Relaxed structures: YW4O12

One point defect at a time was put into YW4O12: Y interstitial; W interstitial; H interstitial. The perfect cell has 34 atoms. Its lattice was held, and the atoms relaxed.

YW4O12 (I4/mmm), relaxed in r2SCAN:
{"group": "I4/mmm", "cell": {"a": 7.653, "c": 7.477}, "sites": [["O", "8h", 0.2178, 0.2178, 0.5], ["O", "16n", 0, 0.2449, 0.2055], ["W", "8f", 0.25, 0.25, 0.25], ["Y", "2a", 0, 0, 0]]}

YW4O12 (I4/mmm), relaxed in PBEsol:
{"group": "I4/mmm", "cell": {"a": 7.643, "c": 7.465}, "sites": [["O", "8h", 0.2173, 0.2173, 0.5], ["O", "16n", 0, 0.245, 0.2051], ["W", "8f", 0.25, 0.25, 0.25], ["Y", "2a", 0, 0, 0]]}

A neutral Y interstitial in YW4O12 (I4/mmm), 34-atom cell, relaxed in r2SCAN:
{"group": "Pmm2", "cell": {"a": 7.477, "b": 7.653, "c": 7.653}, "sites": [["O", "2e", 0.2016, 0, 0.7535], ["O", "2e", 0.2018, 0, 0.2459], ["O", "2f", 0.2994, 0.5, 0.2639], ["O", "2f", 0.3013, 0.5, 0.7384], ["O", "2g", 0, 0.2887, 0.2845], ["O", "2g", 0, 0.2912, 0.7176], ["O", "2h", 0.5, 0.1989, 0.779], ["O", "2h", 0.5, 0.2032, 0.2213], ["O", "4i", 0.2078, 0.255, 0.0009], ["O", "4i", 0.3097, 0.2412, 0.5008], ["W", "4i", 0.2454, 0.2523, 0.7558], ["W", "4i", 0.2465, 0.2512, 0.2458], ["Y", "1a", 0, 0, 0.0016], ["Y", "1c", 0.5, 0, 0.5176], ["Y", "1d", 0.5, 0.5, 0.4989]]}

A neutral Y interstitial in YW4O12 (I4/mmm), 34-atom cell, relaxed in PBEsol:
{"group": "Pmm2", "cell": {"a": 7.465, "b": 7.643, "c": 7.643}, "sites": [["O", "2e", 0.2018, 0, 0.245], ["O", "2e", 0.202, 0, 0.7528], ["O", "2f", 0.2986, 0.5, 0.2644], ["O", "2f", 0.3014, 0.5, 0.7379], ["O", "2g", 0, 0.2879, 0.2854], ["O", "2g", 0, 0.2915, 0.7166], ["O", "2h", 0.5, 0.1987, 0.7801], ["O", "2h", 0.5, 0.2049, 0.2193], ["O", "4i", 0.2074, 0.2554, 0.0007], ["O", "4i", 0.3107, 0.2406, 0.5006], ["W", "4i", 0.2454, 0.2523, 0.7553], ["W", "4i", 0.2469, 0.2508, 0.2459], ["Y", "1a", 0, 0, 0.0019], ["Y", "1c", 0.5, 0, 0.5267], ["Y", "1d", 0.5, 0.5, 0.4978]]}

A neutral W interstitial in YW4O12 (I4/mmm), 34-atom cell, relaxed in r2SCAN:
{"group": "Pmm2", "cell": {"a": 7.477, "b": 7.653, "c": 7.653}, "sites": [["O", "2e", 0.1825, 0, 0.7931], ["O", "2e", 0.2698, 0, 0.2054], ["O", "2f", 0.2339, 0.5, 0.3016], ["O", "2f", 0.3023, 0.5, 0.7109], ["O", "2g", 0, 0.2148, 0.2749], ["O", "2g", 0, 0.29, 0.71], ["O", "2h", 0.5, 0.1824, 0.7752], ["O", "2h", 0.5, 0.2904, 0.2204], ["O", "4i", 0.2102, 0.2793, 0.9981], ["O", "4i", 0.3187, 0.1997, 0.5011], ["W", "1c", 0.5, 0, 0.5707], ["W", "4i", 0.2427, 0.2502, 0.7538], ["W", "4i", 0.2496, 0.2504, 0.2428], ["Y", "1a", 0, 0, 0.0299], ["Y", "1d", 0.5, 0.5, 0.473]]}

A neutral W interstitial in YW4O12 (I4/mmm), 34-atom cell, relaxed in PBEsol:
{"group": "Pmm2", "cell": {"a": 7.465, "b": 7.643, "c": 7.643}, "sites": [["O", "2e", 0.1822, 0, 0.793], ["O", "2e", 0.2683, 0, 0.2052], ["O", "2f", 0.2353, 0.5, 0.3011], ["O", "2f", 0.301, 0.5, 0.7112], ["O", "2g", 0, 0.216, 0.2751], ["O", "2g", 0, 0.2888, 0.7091], ["O", "2h", 0.5, 0.1813, 0.7766], ["O", "2h", 0.5, 0.2889, 0.2199], ["O", "4i", 0.2105, 0.279, 0.9981], ["O", "4i", 0.3208, 0.1983, 0.5008], ["W", "1c", 0.5, 0, 0.5748], ["W", "4i", 0.2432, 0.25, 0.7531], ["W", "4i", 0.2498, 0.25, 0.243], ["Y", "1a", 0, 0, 0.0301], ["Y", "1d", 0.5, 0.5, 0.4721]]}

A neutral H interstitial in YW4O12 (I4/mmm), 34-atom cell, relaxed in r2SCAN:
{"group": "Pmmm", "cell": {"a": 7.477, "b": 7.653, "c": 7.653}, "sites": [["H", "1b", 0.5, 0, 0], ["O", "4u", 0, 0.2191, 0.283], ["O", "4v", 0.5, 0.2817, 0.218], ["O", "4w", 0.2924, 0, 0.2582], ["O", "4x", 0.2062, 0.5, 0.2438], ["O", "4y", 0.2046, 0.2544, 0], ["O", "4z", 0.2948, 0.2469, 0.5], ["W", "8A", 0.2499, 0.2501, 0.2501], ["Y", "1d", 0.5, 0, 0.5], ["Y", "1e", 0, 0.5, 0]]}

A neutral H interstitial in YW4O12 (I4/mmm), 34-atom cell, relaxed in PBEsol:
{"group": "Pmmm", "cell": {"a": 7.465, "b": 7.643, "c": 7.643}, "sites": [["H", "1b", 0.5, 0, 0], ["O", "4u", 0, 0.2178, 0.2833], ["O", "4v", 0.5, 0.2828, 0.2172], ["O", "4w", 0.2944, 0, 0.2556], ["O", "4x", 0.2053, 0.5, 0.2451], ["O", "4y", 0.2043, 0.2553, 0], ["O", "4z", 0.2951, 0.2454, 0.5], ["W", "8A", 0.2499, 0.2502, 0.25], ["Y", "1d", 0.5, 0, 0.5], ["Y", "1e", 0, 0.5, 0]]}
